Relaxed structures: ScVGe4

Films of ScVGe4 with (110) faces were cut to different thicknesses. Each has the bulk's composition, and bare surfaces. Indices refer to the conventional cell of the ordered crystal (F222). The in-plane lattice was held at the bulk's, and all atoms relaxed.

ScVGe4 (F222), relaxed in PBEsol (GPAW):
{"group": "F222", "cell": {"a": 5.021, "b": 8.585, "c": 8.827}, "sites": [["Ge", "8f", 0, 0.165, 0], ["Ge", "8i", 0.25, 0.0828, 0.25], ["Sc", "4b", 0, 0, 0.5], ["V", "4d", 0.25, 0.25, 0.75]]}

The (110) surface of ScVGe4 (F222), 4.3 Å film, relaxed in PBEsol (GPAW):
12
Lattice="4.9726 0 0 0 8.8271 0 0 0 16.6165" pbc="T T F"
Ge 4.071 4.735 6.96
Ge 1.796 6.097 6.963
Sc 1.24 0.144 7.198
Ge 1.403 2.807 7.325
Ge 3.722 8.302 7.301
V 3.815 2.188 7.898
V 4.959 6.602 8.719
Ge 0.08 3.889 9.315
Ge 2.399 7.221 9.291
Sc 2.562 4.558 9.418
Ge 4.704 0.321 9.656
Ge 2.006 1.684 9.654

The (110) surface of ScVGe4 (F222), 6.5 Å film, relaxed in PBEsol (GPAW):
18
Lattice="4.9726 0 0 0 8.8271 0 0 0 18.7835" pbc="T T F"
Ge 2.568 4.035 6.499
Ge 4.736 6.775 6.54
Sc 1.258 0.056 7.318
Ge 2.298 6.512 7.806
Ge 4.843 4.614 7.859
V 3.657 2.237 8.099
Ge 1.178 2.468 8.165
Ge 3.773 8.589 8.416
Sc 2.535 4.467 9.392
V 0.048 6.612 9.392
Ge 1.296 8.589 10.368
Ge 3.891 2.468 10.619
V 1.412 2.237 10.684
Ge 0.227 4.614 10.924
Ge 2.771 6.512 10.977
Sc 3.812 0.056 11.465
Ge 0.333 6.775 12.244
Ge 2.501 4.035 12.284

The (110) surface of ScVGe4 (F222), 8.7 Å film, relaxed in PBEsol (GPAW):
24
Lattice="4.9726 0 0 0 8.8271 0 0 0 20.9504" pbc="T T F"
Ge 4.718 6.954 6.554
Ge 1.546 3.048 6.708
Sc 1.264 0.298 7.09
V 3.862 2.363 7.643
Ge 4.79 4.738 7.692
Ge 2.292 6.722 7.749
Ge 3.794 8.775 8.375
Ge 1.125 2.158 8.985
Sc 2.506 4.489 9.213
V 0.083 6.714 9.404
Ge 1.292 0 10.202
Ge 3.687 2.29 10.23
Ge 0.072 4.414 10.748
Ge 2.65 6.703 10.72
V 1.281 2.3 11.546
Sc 3.831 0.076 11.738
Ge 0.239 6.572 11.966
Ge 2.543 4.362 12.575
Ge 4.045 2.308 13.201
Ge 1.547 0.324 13.258
V 2.475 6.777 13.307
Sc 0.101 4.711 13.861
Ge 4.791 7.462 14.242
Ge 1.619 2.54 14.397
